Relaxed structures: NaMo2O4

In NaMo2O4, every Mo atom was replaced by Cr or W. Each began in the structure of NaMo2O4, and the atoms and the lattice relaxed within its symmetry.

NaMo2O4 (I41/amd), spin-polarized, relaxed in PBEsol (VASP):
{"group": "I4_1/amd", "origin": 2, "cell": {"a": 6.648, "c": 7.287}, "sites": [["Mo", "8d", 0, 0, 0.5], ["Na", "4a", 0, 0.25, 0.875], ["O", "16h", 0, 0.0652, 0.2231]]}

NaCr2O4 (I41/amd), held on the lattice of NaMo2O4, spin-polarized, relaxed in PBEsol (VASP):
{"group": "I4_1/amd", "origin": 2, "cell": {"a": 6.648, "c": 7.287}, "sites": [["Cr", "8d", 0, 0, 0.5], ["Na", "4a", 0, 0.25, 0.875], ["O", "16h", 0, 0.0661, 0.2436]]}
